Relaxed structures: LaCuO3

The amount of Cd in LaCuO3 was varied, by putting it in place of one Cu atom in cells of 40 and 20 atoms. In each cell the atoms and the lattice relaxed.

Cd substituting for Cu in LaCuO3 (R-3c), 12.5% Cd, relaxed in r2SCAN:
{"group": "R-3", "cell": {"a": 11.099, "c": 13.278}, "sites": [["Cd", "3a", 0, 0, 0], ["Cu", "3b", 0, 0, 0.5], ["Cu", "9d", 0, 0.5, 0.5], ["Cu", "9e", 0, 0.5, 0], ["La", "6c", 0, 0, 0.2505], ["La", "18f", 0.0093, 0.5051, 0.2508], ["O", "18f", 0.0054, 0.2805, 0.7404], ["O", "18f", 0.0096, 0.2256, 0.2434], ["O", "18f", 0.0514, 0.1817, 0.9113], ["O", "18f", 0.0672, 0.9008, 0.4166]]}

Cd substituting for Cu in LaCuO3 (R-3c), 12.5% Cd, relaxed in PBEsol:
{"group": "R-3", "cell": {"a": 11.063, "c": 13.144}, "sites": [["Cd", "3a", 0, 0, 0], ["Cu", "3b", 0, 0, 0.5], ["Cu", "9d", 0, 0.5, 0.5], ["Cu", "9e", 0, 0.5, 0], ["La", "6c", 0, 0, 0.2507], ["La", "18f", 0.0098, 0.5058, 0.2511], ["O", "18f", 0.006, 0.282, 0.7404], ["O", "18f", 0.0092, 0.2238, 0.2432], ["O", "18f", 0.0493, 0.1815, 0.9122], ["O", "18f", 0.0657, 0.8995, 0.4164]]}

Cd substituting for Cu in LaCuO3 (R-3c), 12.5% Cd, relaxed in r2SCAN+SOC:
{"group": "R-3", "cell": {"a": 11.1, "c": 13.278}, "sites": [["Cd", "3a", 0, 0, 0], ["Cu", "3b", 0, 0, 0.5], ["Cu", "9d", 0, 0.5, 0.5], ["Cu", "9e", 0, 0.5, 0], ["La", "6c", 0, 0, 0.2505], ["La", "18f", 0.0093, 0.5051, 0.2508], ["O", "18f", 0.0055, 0.2806, 0.7404], ["O", "18f", 0.0097, 0.2256, 0.2434], ["O", "18f", 0.0513, 0.1816, 0.9112], ["O", "18f", 0.067, 0.9007, 0.4166]]}

Cd substituting for Cu in LaCuO3 (R-3c), 12.5% Cd, relaxed in HSE06 (doubtful: this method may have relaxed the cell to another structure than the given one):
{"group": "R-3", "cell": {"a": 11.216, "c": 13.184}, "sites": [["Cd", "3a", 0, 0, 0], ["Cu", "3b", 0, 0, 0.5], ["Cu", "9d", 0, 0.5, 0.5], ["Cu", "9e", 0, 0.5, 0], ["La", "6c", 0, 0, 0.2528], ["La", "18f", 0.0063, 0.5027, 0.2511], ["O", "18f", 0.0008, 0.7877, 0.765], ["O", "18f", 0.0165, 0.7232, 0.2605], ["O", "18f", 0.0527, 0.894, 0.4152], ["O", "18f", 0.0554, 0.1914, 0.9178]]}

Cd substituting for Cu in LaCuO3 (R-3c), 25% Cd, relaxed in r2SCAN:
{"group": "R-3", "cell": {"a": 5.612, "c": 26.726}, "sites": [["Cd", "3a", 0, 0, 0], ["Cu", "3b", 0, 0, 0.5], ["Cu", "6c", 0, 0, 0.2474], ["La", "6c", 0, 0, 0.127], ["La", "6c", 0, 0, 0.3773], ["O", "18f", 0.0038, 0.4396, 0.8735], ["O", "18f", 0.0193, 0.4372, 0.379]]}

Cd substituting for Cu in LaCuO3 (R-3c), 25% Cd, relaxed in PBEsol:
{"group": "R-3", "cell": {"a": 5.599, "c": 26.414}, "sites": [["Cd", "3a", 0, 0, 0], ["Cu", "3b", 0, 0, 0.5], ["Cu", "6c", 0, 0, 0.2473], ["La", "6c", 0, 0, 0.1272], ["La", "6c", 0, 0, 0.377], ["O", "18f", 0.0038, 0.4361, 0.8733], ["O", "18f", 0.0195, 0.4343, 0.3787]]}

Cd substituting for Cu in LaCuO3 (R-3c), 25% Cd, relaxed in r2SCAN+SOC:
{"group": "R-3", "cell": {"a": 5.611, "c": 26.724}, "sites": [["Cd", "3a", 0, 0, 0], ["Cu", "3b", 0, 0, 0.5], ["Cu", "6c", 0, 0, 0.2474], ["La", "6c", 0, 0, 0.127], ["La", "6c", 0, 0, 0.3773], ["O", "18f", 0.0038, 0.4395, 0.8735], ["O", "18f", 0.0193, 0.4372, 0.379]]}

Cd substituting for Cu in LaCuO3 (R-3c), 25% Cd, relaxed in HSE06:
{"group": "R-3", "cell": {"a": 5.613, "c": 26.659}, "sites": [["Cd", "3a", 0, 0, 0], ["Cu", "3b", 0, 0, 0.5], ["Cu", "6c", 0, 0, 0.2475], ["La", "6c", 0, 0, 0.1273], ["La", "6c", 0, 0, 0.3772], ["O", "18f", 0.0074, 0.568, 0.8734], ["O", "18f", 0.0206, 0.5864, 0.379]]}
